Relaxed structures: Ge5SiN8

A uniaxial stress strained Ge5SiN8 along [001]. Positive strain is tensile. The atoms and the rest of the lattice relaxed, so that the only stress is the imposed one.

Ge5SiN8 (F-43m), +0.5% uniaxial strain along [001], relaxed in PBE (VASP):
{"group": "I-4m2", "cell": {"a": 5.808, "c": 8.266}, "sites": [["Ge", "2b", 0, 0, 0.5], ["Ge", "8i", 0, 0.25, 0.8748], ["N", "8i", 0, 0.2435, 0.1214], ["N", "8i", 0, 0.266, 0.6334], ["Si", "2c", 0, 0.5, 0.25]]}

Ge5SiN8 (F-43m), +1% uniaxial strain along [001], relaxed in PBE (VASP):
{"group": "I-4m2", "cell": {"a": 5.8, "c": 8.307}, "sites": [["Ge", "2b", 0, 0, 0.5], ["Ge", "8i", 0, 0.25, 0.8747], ["N", "8i", 0, 0.2437, 0.1212], ["N", "8i", 0, 0.2658, 0.6337], ["Si", "2c", 0, 0.5, 0.25]]}

Ge5SiN8 (F-43m), +1.5% uniaxial strain along [001], relaxed in PBE (VASP):
{"group": "I-4m2", "cell": {"a": 5.792, "c": 8.348}, "sites": [["Ge", "2b", 0, 0, 0.5], ["Ge", "8i", 0, 0.2499, 0.8746], ["N", "8i", 0, 0.2439, 0.121], ["N", "8i", 0, 0.2656, 0.634], ["Si", "2c", 0, 0.5, 0.25]]}

Ge5SiN8 (F-43m), +1.5% uniaxial strain along [001], other dimensions held, relaxed in PBE (VASP):
{"group": "I-4m2", "cell": {"a": 5.816, "c": 8.348}, "sites": [["Ge", "2b", 0, 0, 0.5], ["Ge", "8i", 0, 0.2499, 0.8747], ["N", "8i", 0, 0.2437, 0.1211], ["N", "8i", 0, 0.2659, 0.6338], ["Si", "2c", 0, 0.5, 0.25]]}
